Relaxed structures: AlW2

Films of AlW2 with (001) faces were cut to different thicknesses. Each has the bulk's composition, and bare surfaces. Indices refer to the conventional cell of the ordered crystal (Fmmm). On the cubic axes of the simpler crystal in which Al and W aren't told apart, (001) is of the type {110}. The in-plane lattice was held at the bulk's, and all atoms relaxed.

The (001) surface of AlW2 (Fmmm), 6.5 Å film, relaxed in PBEsol:
3
Lattice="2.7373 0.0002 0 -0.923 2.5769 0 0 0 17.334" pbc="T T F"
W 0 0 6.529
Al 0.907 1.289 8.667
W 0 0 10.805

The (001) surface of AlW2 (Fmmm), 13.1 Å film, relaxed in PBEsol:
6
Lattice="2.7373 0.0002 0 -0.923 2.5769 0 0 0 23.8603" pbc="T T F"
W 0 0 6.551
Al 0.907 1.289 8.655
W 0 0 10.836
W 0.907 1.289 13.024
Al 0 0 15.205
W 0.907 1.289 17.309

The (001) surface of AlW2 (Fmmm), 19.6 Å film, relaxed in PBEsol:
9
Lattice="2.7373 0.0002 0 -0.923 2.5769 0 0 0 30.3866" pbc="T T F"
W 0 0 6.55
Al 0.907 1.289 8.658
W 0 0 10.839
W 0.907 1.289 13.028
Al 0 0 15.193
W 0.907 1.289 17.358
W 0 0 19.547
Al 0.907 1.289 21.729
W 0 0 23.836
